Relaxed structures: SiC

A uniaxial stress strained SiC along [11-20]. Positive strain is tensile. The atoms and the rest of the lattice relaxed, so that the only stress is the imposed one.

SiC (R3m), -1.6% uniaxial strain along [11-20], relaxed in PBEsol (Quantum ESPRESSO):
{"group": "Cm", "cell": {"a": 5.35, "b": 3.029, "c": 22.76, "beta": 94.45}, "sites": [["C", "2a", 0.032, 0, 0.0834], ["C", "2a", 0.0456, 0.5, 0.6388], ["C", "2a", 0.1188, 0.5, 0.861], ["C", "2a", 0.1788, 0, 0.5279], ["C", "2a", 0.2656, 0.5, 0.3056], ["C", "2a", 0.3252, 0, 0.972], ["C", "2a", 0.3988, 0, 0.1942], ["C", "2a", 0.4124, 0.5, 0.7501], ["C", "2a", 0.4721, 0, 0.4165], ["Si", "2a", 0.003, 0, 0], ["Si", "2a", 0.0194, 0.5, 0.5556], ["Si", "2a", 0.0902, 0.5, 0.7779], ["Si", "2a", 0.1498, 0, 0.4445], ["Si", "2a", 0.2395, 0.5, 0.2223], ["Si", "2a", 0.2965, 0, 0.8889], ["Si", "2a", 0.3726, 0, 0.1111], ["Si", "2a", 0.3863, 0.5, 0.6668], ["Si", "2a", 0.4433, 0, 0.3334]]}

SiC (R3m), -0.8% uniaxial strain along [11-20], relaxed in PBEsol (Quantum ESPRESSO):
{"group": "Cm", "cell": {"a": 5.341, "b": 3.053, "c": 22.746, "beta": 94.47}, "sites": [["C", "2a", 0.0299, 0, 0.0834], ["C", "2a", 0.0459, 0.5, 0.6388], ["C", "2a", 0.1196, 0.5, 0.8611], ["C", "2a", 0.1774, 0, 0.528], ["C", "2a", 0.2671, 0.5, 0.3057], ["C", "2a", 0.3247, 0, 0.9721], ["C", "2a", 0.3984, 0, 0.1943], ["C", "2a", 0.4146, 0.5, 0.7502], ["C", "2a", 0.4721, 0, 0.4165], ["Si", "2a", 0.0015, 0, 0], ["Si", "2a", 0.019, 0.5, 0.5556], ["Si", "2a", 0.0914, 0.5, 0.7778], ["Si", "2a", 0.149, 0, 0.4445], ["Si", "2a", 0.2401, 0.5, 0.2222], ["Si", "2a", 0.2964, 0, 0.8888], ["Si", "2a", 0.3715, 0, 0.1111], ["Si", "2a", 0.3876, 0.5, 0.6667], ["Si", "2a", 0.4439, 0, 0.3333]]}

SiC (R3m), +0.8% uniaxial strain along [11-20], relaxed in PBEsol (Quantum ESPRESSO):
{"group": "Cm", "cell": {"a": 5.322, "b": 3.103, "c": 22.716, "beta": 94.5}, "sites": [["C", "2a", 0.0278, 0.5, 0.5834], ["C", "2a", 0.0811, 0, 0.2497], ["C", "2a", 0.1022, 0.5, 0.8056], ["C", "2a", 0.1766, 0.5, 0.0279], ["C", "2a", 0.2299, 0, 0.6942], ["C", "2a", 0.3254, 0.5, 0.472], ["C", "2a", 0.3789, 0, 0.1388], ["C", "2a", 0.4533, 0, 0.3611], ["C", "2a", 0.4743, 0.5, 0.9165], ["Si", "2a", 0.0016, 0, 0.0001], ["Si", "2a", 0.055, 0.5, 0.6668], ["Si", "2a", 0.1098, 0, 0.3334], ["Si", "2a", 0.1308, 0.5, 0.889], ["Si", "2a", 0.2039, 0.5, 0.1113], ["Si", "2a", 0.2587, 0, 0.7779], ["Si", "2a", 0.3527, 0.5, 0.5556], ["Si", "2a", 0.4061, 0, 0.2223], ["Si", "2a", 0.482, 0, 0.4445]]}

SiC (R3m), +1.6% uniaxial strain along [11-20], relaxed in PBEsol (Quantum ESPRESSO):
{"group": "Cm", "cell": {"a": 5.312, "b": 3.127, "c": 22.701, "beta": 94.52}, "sites": [["C", "2a", 0.0277, 0.5, 0.5833], ["C", "2a", 0.0788, 0, 0.2497], ["C", "2a", 0.1025, 0.5, 0.8056], ["C", "2a", 0.1773, 0.5, 0.0278], ["C", "2a", 0.2284, 0, 0.6942], ["C", "2a", 0.3268, 0.5, 0.4719], ["C", "2a", 0.3781, 0, 0.1388], ["C", "2a", 0.4529, 0, 0.3611], ["C", "2a", 0.4764, 0.5, 0.9164], ["Si", "2a", 0.0031, 0, 0.0002], ["Si", "2a", 0.0544, 0.5, 0.6668], ["Si", "2a", 0.1085, 0, 0.3334], ["Si", "2a", 0.132, 0.5, 0.8891], ["Si", "2a", 0.204, 0.5, 0.1113], ["Si", "2a", 0.2581, 0, 0.7779], ["Si", "2a", 0.3535, 0.5, 0.5557], ["Si", "2a", 0.4048, 0, 0.2223], ["Si", "2a", 0.4825, 0, 0.4446]]}

SiC (R3m), +1.6% uniaxial strain along [11-20], other dimensions held, relaxed in PBEsol (Quantum ESPRESSO):
{"group": "Cm", "cell": {"a": 5.331, "b": 3.127, "c": 22.731, "beta": 94.48}, "sites": [["C", "2a", 0.0277, 0.5, 0.5833], ["C", "2a", 0.0797, 0, 0.2496], ["C", "2a", 0.1024, 0.5, 0.8056], ["C", "2a", 0.177, 0.5, 0.0278], ["C", "2a", 0.229, 0, 0.6942], ["C", "2a", 0.3263, 0.5, 0.4719], ["C", "2a", 0.3784, 0, 0.1388], ["C", "2a", 0.4531, 0, 0.3611], ["C", "2a", 0.4755, 0.5, 0.9164], ["Si", "2a", 0.0025, 0, 0.0002], ["Si", "2a", 0.0546, 0.5, 0.6668], ["Si", "2a", 0.1091, 0, 0.3334], ["Si", "2a", 0.1316, 0.5, 0.8891], ["Si", "2a", 0.2039, 0.5, 0.1113], ["Si", "2a", 0.2584, 0, 0.7779], ["Si", "2a", 0.3532, 0.5, 0.5557], ["Si", "2a", 0.4053, 0, 0.2223], ["Si", "2a", 0.4823, 0, 0.4446]]}
